Relaxed structures: Al2SiO5

Biaxial strain was applied to Al2SiO5 in the (100) plane. Positive strain is tensile. The atoms and the rest of the lattice relaxed, so that the only stress is the imposed one.

Al2SiO5 (Pnma), -3% biaxial strain in the (100) plane, relaxed in PBEsol (VASP):
{"group": "Pnma", "cell": {"a": 7.939, "b": 5.616, "c": 7.292}, "sites": [["Al", "4a", 0, 0, 0], ["Al", "4c", 0.156, 0.75, 0.6374], ["O", "4c", 0.0032, 0.25, 0.5205], ["O", "4c", 0.0667, 0.75, 0.855], ["O", "4c", 0.0916, 0.25, 0.8609], ["O", "8d", 0.219, 0.5123, 0.1256], ["Si", "4c", 0.1631, 0.25, 0.6504]]}

Al2SiO5 (Pnma), -1.5% biaxial strain in the (100) plane, relaxed in PBEsol (VASP):
{"group": "Pnma", "cell": {"a": 7.814, "b": 5.703, "c": 7.405}, "sites": [["Al", "4a", 0, 0, 0], ["Al", "4c", 0.156, 0.75, 0.6397], ["O", "4c", 0.0003, 0.75, 0.4769], ["O", "4c", 0.0668, 0.75, 0.8559], ["O", "4c", 0.092, 0.25, 0.8616], ["O", "8d", 0.2202, 0.5134, 0.1259], ["Si", "4c", 0.1615, 0.25, 0.6524]]}

Al2SiO5 (Pnma), +1.5% biaxial strain in the (100) plane, relaxed in PBEsol (VASP):
{"group": "Pnma", "cell": {"a": 7.575, "b": 5.877, "c": 7.631}, "sites": [["Al", "4a", 0, 0, 0], ["Al", "4c", 0.1554, 0.75, 0.3554], ["O", "4c", 0.0046, 0.75, 0.5242], ["O", "4c", 0.0671, 0.75, 0.1417], ["O", "4c", 0.0918, 0.25, 0.1387], ["O", "8d", 0.2228, 0.5147, 0.8731], ["Si", "4c", 0.1587, 0.25, 0.3448]]}

Al2SiO5 (Pnma), +3% biaxial strain in the (100) plane, relaxed in PBEsol (VASP):
{"group": "Pnma", "cell": {"a": 7.457, "b": 5.964, "c": 7.743}, "sites": [["Al", "4a", 0, 0, 0], ["Al", "4c", 0.155, 0.75, 0.3531], ["O", "4c", 0.0063, 0.75, 0.524], ["O", "4c", 0.0671, 0.75, 0.1406], ["O", "4c", 0.0914, 0.25, 0.1393], ["O", "8d", 0.2241, 0.5153, 0.8725], ["Si", "4c", 0.1573, 0.25, 0.3437]]}

Al2SiO5 (Pnma), +3% biaxial strain in the (100) plane, other dimensions held, relaxed in PBEsol (VASP):
{"group": "Pnma", "cell": {"a": 7.694, "b": 5.964, "c": 7.743}, "sites": [["Al", "4a", 0, 0, 0], ["Al", "4c", 0.1526, 0.75, 0.354], ["O", "4c", 0.0026, 0.75, 0.5208], ["O", "4c", 0.0643, 0.75, 0.1409], ["O", "4c", 0.0878, 0.25, 0.1424], ["O", "8d", 0.2268, 0.5148, 0.8751], ["Si", "4c", 0.1567, 0.25, 0.3467]]}
